Relaxed structures: EuPtGe3

Films of EuPtGe3 with (100) faces were cut to different thicknesses. Each has the bulk's composition, and bare surfaces. The in-plane lattice was held at the bulk's, and all atoms relaxed.

EuPtGe3 (I4mm), spin-polarized, relaxed in PBEsol:
{"group": "I4mm", "cell": {"a": 4.446, "c": 9.935}, "sites": [["Eu", "2a", 0, 0, 0.9977], ["Ge", "2a", 0, 0, 0.4041], ["Ge", "4b", 0, 0.5, 0.2581], ["Pt", "2a", 0, 0, 0.6479]]}

The (100) surface of EuPtGe3 (I4mm), 4.4 Å film, spin-polarized, relaxed in PBEsol:
10
Lattice="4.4458 0 0 0 9.9351 0 0 0 15.2231" pbc="T T F"
Ge 0 2.421 6.119
Ge 0 7.364 6.402
Ge 2.223 0.99 6.531
Eu 2.223 4.99 6.677
Pt 2.223 8.419 6.848
Pt 0 3.452 8.375
Eu 0 0.022 8.546
Ge 0 5.957 8.692
Ge 2.223 2.397 8.821
Ge 2.223 7.389 9.104

The (100) surface of EuPtGe3 (I4mm), 6.7 Å film, spin-polarized, relaxed in PBEsol:
15
Lattice="4.4458 0 0 0 9.9351 0 0 0 17.4461" pbc="T T F"
Ge 2.223 1 6.427
Ge 0 2.508 6.354
Ge 0 7.463 6.433
Eu 2.223 4.921 6.696
Pt 2.223 8.51 6.687
Eu 0 0.013 8.723
Ge 2.223 2.274 8.723
Pt 0 3.4 8.723
Ge 0 5.86 8.723
Ge 2.223 7.234 8.723
Eu 2.223 4.921 10.75
Pt 2.223 8.51 10.759
Ge 2.223 1 11.019
Ge 0 7.463 11.014
Ge 0 2.508 11.092

The (100) surface of EuPtGe3 (I4mm), 8.9 Å film, spin-polarized, relaxed in PBEsol:
20
Lattice="4.4458 0 0 0 9.9351 0 0 0 19.6692" pbc="T T F"
Ge 0 2.507 6.311
Ge 2.223 0.999 6.424
Ge 0 7.446 6.453
Eu 2.223 4.979 6.733
Pt 2.223 8.52 6.719
Ge 2.223 2.324 8.664
Pt 0 3.435 8.683
Ge 0 5.88 8.722
Eu 0 9.932 8.718
Ge 2.223 7.312 8.79
Ge 2.223 0.913 10.947
Ge 0 2.344 10.879
Eu 2.223 4.965 10.951
Ge 0 7.292 11.005
Pt 2.223 8.403 10.986
Eu 0 0.012 12.936
Pt 0 3.552 12.951
Ge 2.223 2.479 13.217
Ge 0 5.967 13.245
Ge 2.223 7.475 13.358
